Relaxed structures: SnSi2

In SnSi2, one Si atom in 16 (site 2 of 4) was replaced by N, Al or As. All runs used one cell of 24 atoms, in which the atoms and the lattice relaxed.

SnSi2 (P2/m), relaxed in r2SCAN+D3(BJ)-ATM:
{"group": "P2/m", "cell": {"a": 7.125, "b": 4.11, "c": 10.027, "beta": 90.71}, "sites": [["Si", "2m", 0.3367, 0, 0.9694], ["Si", "2n", 0.1735, 0.5, 0.04], ["Si", "2n", 0.1912, 0.5, 0.2794], ["Si", "2n", 0.4917, 0.5, 0.3805], ["Sn", "2m", 0.0201, 0, 0.3638], ["Sn", "2m", 0.346, 0, 0.7151]]}

N substituting for Si (site 2 of 4) in SnSi2 (P2/m), 1 in 16, spin-polarized, relaxed in r2SCAN:
24
Lattice="-7.2972 4.0242 -0.0929 7.2972 4.0242 0.0929 -0.1292 4.0242 -9.8912" pbc="T T T"
Si 4.643 7.984 -9.555
Si -2.654 8.113 -9.648
Si 1.218 10.06 -9.462
N 1.866 6.036 -9.193
Si 1.541 6.036 -7.428
Sn -2.528 8.045 -7.099
Si 1.35 10.06 -7.099
Sn 4.769 8.052 -7.006
Sn 0.136 4.121 -6.416
Sn 0.136 7.951 -6.416
Si -3.798 6.036 -6.176
Si 3.474 6.036 -6.064
Si -3.606 6.036 -3.815
Sn -0.191 4.019 -3.659
Si 3.444 6.036 -3.658
Sn -0.191 8.053 -3.659
Si 5.653 6.036 -2.881
Si -1.456 6.036 -2.786
Sn -4.934 4.15 -2.718
Sn 2.364 3.898 -2.625
Si -1.869 2.012 -0.656
Si -1.211 6.036 -0.407
Si -4.853 4.399 -0.132
Si 2.444 3.649 -0.04

N substituting for Si (site 2 of 4) in SnSi2 (P2/m), 1 in 16, spin-polarized, relaxed in PBEsol:
24
Lattice="-7.2554 4.0157 -0.094 7.2554 4.0157 0.094 -0.1303 4.0157 -9.867" pbc="T T T"
Si -2.63 8.109 -9.632
Si 4.625 7.953 -9.538
Si 1.258 10.039 -9.474
N 1.832 6.024 -9.172
Si 1.523 6.024 -7.409
Sn -2.516 8.032 -7.084
Si 1.352 10.039 -7.11
Sn 4.739 8.031 -6.99
Sn 0.142 4.107 -6.397
Sn 0.142 7.94 -6.397
Si -3.778 6.024 -6.163
Si 3.443 6.024 -6.045
Si -3.582 6.024 -3.808
Sn -0.185 4.008 -3.647
Si 3.401 6.024 -3.648
Sn -0.185 8.039 -3.647
Si 5.609 6.024 -2.881
Si -1.445 6.024 -2.775
Sn -4.896 4.144 -2.69
Sn 2.359 3.888 -2.596
Si -1.947 2.008 -0.674
Si -1.163 6.024 -0.405
Si -4.832 4.388 -0.111
Si 2.423 3.644 -0.017

N substituting for Si (site 2 of 4) in SnSi2 (P2/m), 1 in 16, spin-polarized, relaxed in r2SCAN+D3(BJ)-ATM:
24
Lattice="-7.2724 4.015 -0.0927 7.2724 4.015 0.0927 -0.1288 4.015 -9.8603" pbc="T T T"
Si -2.644 8.091 -9.617
Si 4.628 7.969 -9.525
Si 1.232 10.037 -9.431
N 1.858 6.022 -9.167
Si 1.532 6.022 -7.406
Sn -2.523 8.028 -7.074
Si 1.346 10.037 -7.075
Sn 4.749 8.032 -6.981
Sn 0.135 4.113 -6.4
Sn 0.135 7.932 -6.4
Si -3.785 6.022 -6.155
Si 3.458 6.022 -6.041
Si -3.597 6.022 -3.803
Sn -0.193 4.01 -3.652
Sn -0.193 8.035 -3.652
Si 3.428 6.022 -3.641
Si 5.635 6.022 -2.872
Si -1.453 6.022 -2.782
Sn -4.92 4.141 -2.709
Sn 2.352 3.889 -2.616
Si -1.844 2.007 -0.649
Si -1.21 6.022 -0.409
Si -4.836 4.389 -0.133
Si 2.436 3.641 -0.041

Al substituting for Si (site 2 of 4) in SnSi2 (P2/m), 1 in 16, relaxed in r2SCAN:
24
Lattice="-7.1671 4.1211 0.0745 7.1671 4.1211 -0.0745 0.1054 4.1211 -10.0981" pbc="T T T"
Si 4.842 8.27 -9.877
Si -2.325 8.214 -9.803
Al 1.301 6.182 -9.741
Si 1.359 10.303 -9.742
Si 1.472 6.182 -7.258
Sn 4.775 8.245 -7.301
Si 1.442 10.303 -7.316
Sn -2.392 8.239 -7.226
Sn 0.23 4.127 -6.394
Sn 0.23 8.236 -6.394
Si 3.611 6.182 -6.29
Si -3.575 6.182 -6.22
Si 3.702 6.182 -3.921
Si -3.491 6.182 -3.811
Sn -0.116 4.101 -3.653
Sn -0.116 8.262 -3.653
Sn 2.527 4.144 -2.885
Si -1.369 2.061 -2.758
Sn -4.64 4.098 -2.81
Si -1.339 6.182 -2.793
Si -1.267 2.061 -0.378
Si -1.245 6.182 -0.382
Si 2.409 4.146 -0.322
Si -4.758 4.096 -0.247

Al substituting for Si (site 2 of 4) in SnSi2 (P2/m), 1 in 16, relaxed in PBEsol:
24
Lattice="-7.1391 4.1086 0.0756 7.1391 4.1086 -0.0756 0.1069 4.1086 -10.0634" pbc="T T T"
Si -2.314 8.191 -9.773
Si 4.825 8.243 -9.849
Al 1.29 6.163 -9.718
Si 1.349 10.271 -9.715
Sn 4.763 8.222 -7.28
Si 1.44 10.271 -7.297
Si 1.476 6.163 -7.244
Sn -2.376 8.213 -7.204
Sn 0.239 4.117 -6.369
Sn 0.239 8.209 -6.369
Si 3.607 6.163 -6.272
Si -3.557 6.163 -6.198
Si 3.685 6.163 -3.913
Si -3.481 6.163 -3.798
Sn -0.119 4.087 -3.637
Sn -0.119 8.239 -3.637
Sn 2.518 4.133 -2.872
Sn -4.621 4.084 -2.796
Si -1.338 6.163 -2.779
Si -1.371 2.054 -2.741
Si -1.266 2.054 -0.369
Si -1.238 6.163 -0.375
Si 2.396 4.133 -0.315
Si -4.743 4.084 -0.239

Al substituting for Si (site 2 of 4) in SnSi2 (P2/m), 1 in 16, relaxed in r2SCAN+D3(BJ)-ATM:
24
Lattice="-7.149 4.1096 0.0728 7.149 4.1096 -0.0728 0.1031 4.1096 -10.0699" pbc="T T T"
Si -2.325 8.188 -9.774
Si 4.824 8.251 -9.847
Al 1.294 6.164 -9.714
Si 1.365 10.274 -9.712
Sn 4.763 8.222 -7.278
Si 1.44 10.274 -7.292
Si 1.469 6.164 -7.24
Sn -2.386 8.216 -7.205
Sn 0.23 4.116 -6.377
Sn 0.23 8.213 -6.377
Si 3.602 6.164 -6.271
Si -3.565 6.164 -6.2
Si 3.691 6.164 -3.91
Si -3.485 6.164 -3.802
Sn -0.117 4.089 -3.644
Sn -0.117 8.24 -3.644
Sn 2.518 4.133 -2.877
Si -1.368 2.055 -2.751
Sn -4.631 4.086 -2.804
Si -1.339 6.164 -2.791
Si -1.264 2.055 -0.376
Si -1.25 6.164 -0.384
Si 2.403 4.131 -0.321
Si -4.746 4.088 -0.248

As substituting for Si (site 2 of 4) in SnSi2 (P2/m), 1 in 16, spin-polarized, relaxed in r2SCAN:
24
Lattice="-7.2165 4.1262 0.005 7.2165 4.1262 -0.005 0.0076 4.1262 -10.0465" pbc="T T T"
As 1.271 6.189 -9.656
Si -2.426 8.252 -9.744
Si 4.791 8.253 -9.749
Si 1.275 10.316 -9.627
Si 1.425 6.189 -7.212
Sn -2.47 8.24 -7.185
Sn 4.747 8.265 -7.19
Si 1.404 10.316 -7.227
Sn 0.156 4.128 -6.394
Sn 0.156 8.251 -6.394
Si -3.661 6.189 -6.211
Si 3.572 6.189 -6.248
Si -3.53 6.189 -3.803
Si 3.637 6.189 -3.846
Sn -0.143 4.115 -3.638
Sn -0.143 8.264 -3.638
Sn -4.73 4.134 -2.851
Sn 2.487 4.119 -2.856
Si -1.443 2.063 -2.834
Si -1.374 6.189 -2.803
Si -1.432 2.063 -0.462
Si -1.241 6.189 -0.4
Si -4.727 4.076 -0.292
Si 2.489 4.177 -0.297

As substituting for Si (site 2 of 4) in SnSi2 (P2/m), 1 in 16, spin-polarized, relaxed in PBEsol:
24
Lattice="-7.1801 4.1234 0.011 7.1801 4.1234 -0.011 0.0159 4.1234 -9.994" pbc="T T T"
Si 4.784 8.242 -9.707
Si -2.396 8.252 -9.696
As 1.26 6.185 -9.626
Si 1.268 10.308 -9.589
Si 1.413 6.185 -7.182
Sn 4.724 8.261 -7.158
Si 1.41 10.308 -7.197
Sn -2.456 8.232 -7.147
Sn 0.163 4.12 -6.364
Sn 0.163 8.25 -6.364
Si -3.633 6.185 -6.17
Si 3.56 6.185 -6.225
Si -3.511 6.185 -3.775
Si 3.617 6.185 -3.83
Sn -0.147 4.119 -3.616
Sn -0.147 8.251 -3.616
Si -1.427 2.062 -2.819
Sn -4.704 4.13 -2.835
Sn 2.476 4.117 -2.846
Si -1.37 6.185 -2.766
Si -1.399 2.062 -0.446
Si -1.226 6.185 -0.369
Si -4.707 4.059 -0.286
Si 2.473 4.188 -0.297

As substituting for Si (site 2 of 4) in SnSi2 (P2/m), 1 in 16, spin-polarized, relaxed in r2SCAN+D3(BJ)-ATM:
24
Lattice="-7.2087 4.1133 -0.0004 7.2087 4.1133 0.0004 0.0001 4.1133 -10.0179" pbc="T T T"
Si -2.437 8.227 -9.715
Si 4.772 8.226 -9.715
As 1.275 6.17 -9.623
Si 1.285 10.283 -9.592
Si 1.426 6.17 -7.191
Sn -2.468 8.214 -7.163
Sn 4.741 8.239 -7.162
Si 1.405 10.283 -7.198
Sn 0.155 4.116 -6.378
Sn 0.155 8.223 -6.378
Si -3.658 6.17 -6.193
Si 3.567 6.17 -6.225
Si -3.531 6.17 -3.796
Si 3.625 6.17 -3.833
Sn -0.146 4.102 -3.63
Sn -0.146 8.238 -3.63
Si -1.45 2.057 -2.836
Sn -4.732 4.123 -2.846
Sn 2.477 4.104 -2.846
Si -1.38 6.17 -2.802
Si -1.448 2.057 -0.47
Si -1.255 6.17 -0.405
Si -4.719 4.071 -0.294
Si 2.489 4.155 -0.293
